Relaxed structures: FePdSb4

Films of FePdSb4 with (001) faces were cut to different thicknesses. Each has the bulk's composition, and bare surfaces. Indices refer to the conventional cell of the ordered crystal (P21/c). The in-plane lattice was held at the bulk's, and all atoms relaxed.

The (001) surface of FePdSb4 (P21/c), 6.4 Å film, spin-polarized, relaxed in PBEsol:
12
Lattice="6.2669 0 0 0 6.3592 0 0 0 18.134" pbc="T T F"
Sb 0.863 2.05 7.054
Sb 1.952 5.452 7.051
Sb 4.169 0.837 7.833
Pd 3.097 3.225 7.789
Sb 5.458 4.236 7.939
Fe 0.2 0.098 8.644
Fe 0.968 3.277 9.49
Sb 1.978 1.057 10.196
Pd 4.339 0.045 10.345
Sb 3.266 4.017 10.301
Sb 5.483 2.273 11.083
Sb 0.305 5.229 11.08

The (001) surface of FePdSb4 (P21/c), 9.6 Å film, relaxed in PBEsol:
18
Lattice="6.2669 0 0 0 6.3592 0 0 0 21.3251" pbc="T T F"
Sb 1.368 0.941 6.919
Sb 2.436 4.382 6.937
Sb 4.654 6.132 8.047
Pd 3.511 2.123 8.17
Sb 5.973 3.042 8.311
Fe 0.649 5.323 8.637
Sb 2.773 4.137 9.794
Sb 1.54 0.988 9.942
Pd 3.835 0 10.663
Fe 0.701 3.18 10.663
Sb 6.129 5.371 11.383
Sb 4.897 2.223 11.531
Fe 0.753 1.036 12.688
Sb 1.696 3.317 13.014
Pd 4.158 4.236 13.155
Sb 3.015 0.227 13.278
Sb 5.234 1.977 14.388
Sb 0.035 5.418 14.406

The (001) surface of FePdSb4 (P21/c), 12.8 Å film, relaxed in PBEsol:
24
Lattice="6.2669 0 0 0 6.3592 0 0 0 24.5161" pbc="T T F"
Sb 1.354 1.494 7.025
Sb 2.478 4.933 7.098
Sb 4.738 0.299 8.03
Pd 3.57 2.666 8.165
Sb 5.997 3.586 8.422
Fe 0.695 5.845 8.843
Sb 1.732 1.58 9.908
Sb 2.823 4.646 9.995
Pd 4.068 0.522 10.641
Fe 0.66 3.706 10.774
Sb 4.742 2.916 11.458
Sb 0.105 5.961 11.542
Sb 1.531 2.781 12.974
Sb 3.161 6.095 13.058
Fe 0.977 0.527 13.742
Pd 3.835 3.702 13.875
Sb 5.08 1.467 14.521
Sb 6.171 4.76 14.608
Fe 0.941 2.665 15.673
Sb 1.906 0.406 16.094
Pd 4.333 5.845 16.351
Sb 3.165 3.479 16.486
Sb 5.425 1.754 17.418
Sb 0.282 4.673 17.491
